Crystal record: CrP4 (Immm)

This crystal was derived from CrB4 (Pnnm) by replacing B by P.

Method
Our DFT code relaxed the cell in PBEsol, with our DFT code's soft PAW datasets, plane waves to 420 eV, Gaussian smearing of 0.1 eV. A copy was also relaxed with the hybrid HSE06 (our DFT code) and the machine-learned potential PET-OMat-S.

Computing times, on virtual CPUs of a shared AMD EPYC server
Method | k-points | One run
PBEsol (our DFT code) | 6×6×10 | 85 s on 1 CPU
r2SCAN (our DFT code) | 6×6×10 | 69 s on 2 CPUs
SCAN+rVV10 (VASP) | 6×6×10 | not given
HSE06 (our DFT code) | 6×6×10 | 74 s on 16 CPUs
RPA@PBEsol (VASP) | n/a | not given
PET-OMat-S | n/a | under 1 s on 1 CPU
PBEsol+DMFT (w2dynamics) | 10×10×10 | not given
One run is the wall time to compute the 10-atom cell from scratch, at fixed geometry with those k-points, plus any analysis of its bands, orbitals and charges, which differs between methods. The RPA's time for a cell covers about twenty starts of its program, on the primitive cell and several k-meshes, which count as one run. DMFT's k-points and times are for primitive cells, which can have fewer atoms, and one run covers its bands and all the iterations of its loop.

The cell's proportions changed by 63% as it relaxed. A machine-learned potential finds that this structure, once disturbed, distorts and gains at least 207 meV per atom. The formation energy's elemental references include orthorhombic P. HSE06 tends to make a metal's bands too wide and its moments too large, so a GGA is often nearer to measurement. The density of states is a broadened average over interpolated bands, and can be 20% or more from the value at the Fermi level itself. Bulk CrP4 was computed with parallel spins. At its relaxed geometry under PBEsol, the lower of two antiparallel starts ends about 15 meV per magnetic atom higher, and no other order was tried.

Structure
data_CrP4
_symmetry_space_group_name_H-M 'Immm'
_symmetry_Int_Tables_number 71
_cell_length_a 3.374
_cell_length_b 4.979
_cell_length_c 9.459
_cell_angle_alpha 90
_cell_angle_beta 90
_cell_angle_gamma 90
loop_
_atom_site_label
_atom_site_fract_x
_atom_site_fract_y
_atom_site_fract_z
P1 0 0.2396 0.382
Cr1 0 0 0

Stability
At 0 K, PBEsol finds it unstable against strain. In PBEsol it is unstable against its elements. The RPA's numerical error is about 5 meV per atom in a crystal with a clear gap and 15 in one without (40 in a magnetic metal), or at times three times that, so it doesn't resolve smaller differences. Its formation energies count from magnetic elements whose own energies can be 0.1 to 0.2 eV per atom off. In RPA@PBEsol (VASP), at the PBEsol geometry and so with some strain energy, this crystal's formation energy from the elements is 0.163 eV/atom.

Properties
Formation energy (eV/atom): PBEsol gives 0.062, PET-OMat-S gives 0.100
Spin moment per atom (μB): PBEsol gives 0.32, HSE06 gives 0.56
Volume per atom (Å³): PBEsol gives 15.89, PET-OMat-S gives 17.79
Density of states within 0.4 eV of E_F (states/eV per atom): PBEsol gives 0.51, HSE06 gives 0.19

It has no band gap in PBEsol, and the states at the Fermi level are mainly Cr d and P p. It has none in HSE06 either. The hybrid HISS in our DFT code has no result, as its relaxation didn't settle in 14 steps. Dynamical mean-field theory (PBEsol+DMFT in w2dynamics; U = 4.5 eV and J = 0.7 eV on Cr d; a static U of 2 eV on P p) describes the paramagnet at 600 K. Such results depend on U and J, and some true Mott insulators stay metals. The paramagnet is a bad metal, in which d electrons of Cr scatter too strongly to form quasiparticles, so it has no mass enhancement. It has unscreened d moments of up to 1.7 μB.

Experiment
A sample of this composition has been made, with a cell that fits C2/c (quoted by Khan et al., 2020).